Relaxed structures: Sr3Ag2Ga7

One point defect at a time was put into Sr3Ag2Ga7: Ga vacancy (7-fold site); Ag vacancy. The perfect cell has 36 atoms. Its lattice was held, and the atoms relaxed.

Sr3Ag2Ga7 (C2/m), relaxed in r2SCAN:
{"group": "C2/m", "cell": {"a": 9.927, "b": 5.732, "c": 9.608, "beta": 110.15}, "sites": [["Ag", "4i", 0.1628, 0.5, 0.987], ["Ga", "2d", 0, 0.5, 0.5], ["Ga", "4i", 0.0874, 0.5, 0.2447], ["Ga", "8j", 0.1709, 0.2406, 0.755], ["Sr", "2a", 0, 0, 0], ["Sr", "4i", 0.1422, 0, 0.4263]]}

Sr3Ag2Ga7 (C2/m), relaxed in PBEsol:
{"group": "C2/m", "cell": {"a": 9.84, "b": 5.681, "c": 9.516, "beta": 110.16}, "sites": [["Ag", "4i", 0.1632, 0.5, 0.9884], ["Ga", "2d", 0, 0.5, 0.5], ["Ga", "4i", 0.0868, 0.5, 0.2447], ["Ga", "8j", 0.1706, 0.2415, 0.755], ["Sr", "2a", 0, 0, 0], ["Sr", "4i", 0.1425, 0, 0.427]]}

Sr3Ag2Ga7 (C2/m), relaxed in r2SCAN+D3(BJ):
{"group": "C2/m", "cell": {"a": 9.845, "b": 5.684, "c": 9.548, "beta": 110.1}, "sites": [["Ag", "4i", 0.163, 0.5, 0.9876], ["Ga", "2d", 0, 0.5, 0.5], ["Ga", "4i", 0.0873, 0.5, 0.2451], ["Ga", "8j", 0.1707, 0.2409, 0.7546], ["Sr", "2a", 0, 0, 0], ["Sr", "4i", 0.1424, 0, 0.4267]]}

A neutral Ga vacancy (7-fold site) in Sr3Ag2Ga7 (C2/m), 36-atom cell, relaxed in r2SCAN:
35
Lattice="-2.8658 -1.6545 -9.02 0 9.9273 0 8.5973 4.9636 0" pbc="T T T"
Sr 0.005 3.306 -8.986
Sr 5.695 3.323 -9.014
Ag 0.001 6.614 -8.996
Sr 2.865 8.286 -8.999
Ag 2.85 1.646 -8.878
Ag 5.726 6.652 -8.894
Ga 1.479 5.771 -6.868
Ga -1.384 0.795 -6.807
Ga 2.859 3.382 -6.799
Ga -1.469 5.778 -6.808
Ga 4.221 5.756 -6.832
Ga 0.006 8.293 -6.825
Ga 5.734 8.364 -6.812
Ga 1.387 10.707 -6.806
Ga 4.35 10.722 -6.787
Sr 0.01 3.32 -5.17
Sr 2.86 8.268 -5.166
Sr 5.73 13.226 -5.167
Ga 5.798 6.579 -4.62
Ga 2.875 1.685 -4.487
Ga -0.005 6.592 -4.481
Sr 0.027 9.908 -3.877
Sr 2.9 4.999 -3.802
Sr 5.71 9.886 -3.794
Ga 1.35 2.452 -2.218
Ga 4.372 2.536 -2.18
Ga -0.011 4.865 -2.201
Ga 5.791 4.92 -2.221
Ga 7.208 7.405 -2.235
Ga 1.456 7.518 -2.184
Ga 2.82 9.889 -2.176
Ga 7.144 12.494 -2.189
Ag 5.692 6.639 -0.193
Ag 2.85 1.678 -0.097
Ag 0.013 6.599 -0.115

A neutral Ga vacancy (7-fold site) in Sr3Ag2Ga7 (C2/m), 36-atom cell, relaxed in PBEsol:
35
Lattice="-2.8404 -1.6399 -8.9325 0 9.8395 0 8.5213 4.9198 0" pbc="T T T"
Sr 0.002 3.271 -8.897
Sr 5.645 3.295 -8.921
Ag 0.016 6.547 -8.917
Sr 2.844 8.216 -8.909
Ag 2.827 1.639 -8.809
Ag 5.67 6.588 -8.828
Ga 1.463 5.721 -6.794
Ga 4.195 5.711 -6.765
Ga 0.003 8.22 -6.763
Ga -1.379 0.794 -6.744
Ga 2.832 3.348 -6.738
Ga -1.451 5.727 -6.748
Ga 5.683 8.273 -6.743
Ga 1.379 10.62 -6.74
Ga 4.307 10.628 -6.727
Sr 0.007 3.289 -5.11
Sr 2.834 8.196 -5.116
Sr 5.68 13.11 -5.11
Ga 5.741 6.522 -4.536
Ga 2.848 1.665 -4.446
Ga -0.002 6.538 -4.448
Sr 2.875 4.953 -3.777
Sr 0.029 9.818 -3.842
Sr 5.663 9.798 -3.768
Ga 1.347 2.441 -2.195
Ga 4.32 2.506 -2.164
Ga -0.009 4.844 -2.182
Ga 5.733 4.888 -2.195
Ga 7.134 7.342 -2.206
Ga 1.452 7.443 -2.166
Ga 2.807 9.792 -2.159
Ga 7.078 12.369 -2.169
Ag 5.626 6.59 -0.176
Ag 2.824 1.651 -0.089
Ag 0.018 6.55 -0.101

A neutral Ga vacancy (7-fold site) in Sr3Ag2Ga7 (C2/m), 36-atom cell, relaxed in r2SCAN+D3(BJ):
35
Lattice="-2.8422 -1.6409 -8.9666 0 9.8455 0 8.5265 4.9227 0" pbc="T T T"
Sr 5.648 3.296 -8.955
Ag 0.014 6.553 -8.952
Sr 0.003 3.276 -8.934
Ag 5.676 6.594 -8.851
Sr 2.844 8.22 -8.946
Ag 2.827 1.637 -8.832
Ga -1.376 0.791 -6.763
Ga 2.836 3.354 -6.756
Ga -1.455 5.732 -6.766
Ga 1.467 5.725 -6.819
Ga 4.19 5.71 -6.789
Ga 0.005 8.223 -6.784
Ga 5.686 8.29 -6.768
Ga 1.378 10.62 -6.762
Ga 4.312 10.634 -6.744
Sr 0.009 3.292 -5.136
Sr 2.839 8.199 -5.129
Sr 5.683 13.117 -5.132
Ga 5.748 6.526 -4.581
Ga 2.852 1.671 -4.461
Ga -0.006 6.537 -4.457
Sr 0.029 9.824 -3.857
Sr 2.879 4.963 -3.781
Sr 5.661 9.799 -3.773
Ga 1.343 2.436 -2.209
Ga 4.333 2.512 -2.172
Ga -0.01 4.832 -2.193
Ga 5.742 4.883 -2.21
Ga 7.146 7.343 -2.224
Ga 1.446 7.454 -2.176
Ga 2.8 9.805 -2.168
Ga 7.085 12.385 -2.181
Ag 5.628 6.594 -0.193
Ag 2.826 1.658 -0.092
Ag 0.015 6.55 -0.108

A neutral Ag vacancy in Sr3Ag2Ga7 (C2/m), 36-atom cell, relaxed in r2SCAN:
35
Lattice="-2.8658 -1.6545 -9.02 0 9.9273 0 8.5973 4.9636 0" pbc="T T T"
Ag 2.863 1.662 -8.889
Ag 0.005 6.612 -8.889
Ga -1.479 0.847 -6.912
Ga 4.359 5.826 -6.902
Ga 5.725 8.223 -6.912
Ga 2.87 3.398 -6.809
Ga -1.512 5.758 -6.814
Ga 1.512 5.75 -6.809
Ga 0.003 8.344 -6.81
Ga 1.365 10.703 -6.814
Ga 4.362 10.722 -6.81
Sr -0.027 3.294 -5.211
Sr 5.735 3.337 -5.194
Sr 2.892 8.262 -5.194
Ga 2.848 1.664 -4.478
Ga -0.001 6.598 -4.478
Ga 5.742 6.624 -4.402
Sr 0.009 0.007 -3.834
Sr 2.846 4.952 -3.828
Sr 5.743 9.932 -3.834
Ga 1.369 2.515 -2.174
Ga -0.003 4.892 -2.174
Ga 5.717 4.887 -2.202
Ga 1.478 7.495 -2.209
Ga 4.225 7.471 -2.202
Ga 7.234 7.486 -2.155
Ga 2.886 9.868 -2.208
Ga 4.364 12.423 -2.209
Ga 7.123 12.457 -2.208
Ag 5.665 6.58 -0.123
Ag 0.003 6.678 -0.119
Ag 2.919 11.555 -0.119
Sr 0.003 0.116 0
Sr 2.757 4.901 0.001
Sr 5.834 9.872 0

A neutral Ag vacancy in Sr3Ag2Ga7 (C2/m), 36-atom cell, relaxed in PBEsol:
35
Lattice="-2.8404 -1.6399 -8.9325 0 9.8395 0 8.5213 4.9198 0" pbc="T T T"
Ag 2.839 1.647 -8.82
Ag 0.006 6.555 -8.82
Ga -1.459 0.838 -6.86
Ga 5.677 8.157 -6.86
Ga 4.311 5.769 -6.849
Ga 2.842 3.351 -6.738
Ga -1.483 5.712 -6.744
Ga 1.483 5.705 -6.738
Ga 0.004 8.259 -6.74
Ga 1.365 10.619 -6.744
Ga 4.314 10.633 -6.74
Sr -0.029 3.263 -5.149
Sr 5.685 3.312 -5.138
Sr 2.87 8.187 -5.138
Ga 2.823 1.649 -4.435
Ga -0.001 6.54 -4.435
Ga 5.692 6.566 -4.395
Sr 0.01 0.01 -3.802
Sr 2.816 4.906 -3.796
Sr 5.695 9.843 -3.802
Ga 5.668 4.858 -2.186
Ga 1.461 7.422 -2.189
Ga 4.2 7.4 -2.186
Ga 2.86 9.785 -2.188
Ga 4.318 12.314 -2.189
Ga 7.063 12.344 -2.188
Ga 1.358 2.491 -2.132
Ga -0.004 4.85 -2.132
Ga 7.162 7.415 -2.119
Ag 5.604 6.516 -0.102
Ag 0.001 6.633 -0.103
Ag 2.904 11.443 -0.103
Sr 0.003 0.113 -0.001
Sr 2.735 4.859 -0.001
Sr 5.78 9.786 -0.001

A neutral Ag vacancy in Sr3Ag2Ga7 (C2/m), 36-atom cell, relaxed in r2SCAN+D3(BJ):
35
Lattice="-2.8422 -1.6409 -8.9666 0 9.8455 0 8.5265 4.9227 0" pbc="T T T"
Ag 2.84 1.648 -8.844
Ag 0.005 6.559 -8.844
Ga -1.466 0.84 -6.875
Ga 4.321 5.776 -6.865
Ga 5.679 8.156 -6.875
Ga 2.844 3.364 -6.763
Ga -1.495 5.713 -6.769
Ga 1.493 5.704 -6.763
Ga 0.004 8.272 -6.765
Ga 1.358 10.617 -6.769
Ga 4.324 10.636 -6.765
Sr -0.027 3.266 -5.174
Sr 5.688 3.311 -5.159
Sr 2.869 8.193 -5.159
Ga 2.825 1.65 -4.451
Ga -0.001 6.544 -4.451
Ga 5.695 6.57 -4.388
Sr 0.009 0.01 -3.815
Sr 2.822 4.911 -3.81
Sr 5.697 9.848 -3.815
Ga 1.357 2.495 -2.156
Ga -0.003 4.85 -2.156
Ga 5.669 4.852 -2.194
Ga 1.464 7.432 -2.2
Ga 4.194 7.406 -2.194
Ga 2.863 9.788 -2.199
Ga 4.326 12.32 -2.2
Ga 7.066 12.354 -2.199
Ga 7.173 7.423 -2.139
Ag 5.617 6.525 -0.113
Ag 0.002 6.626 -0.112
Ag 2.897 11.457 -0.112
Sr 0.003 0.116 0
Sr 2.735 4.861 0.001
Sr 5.786 9.79 0
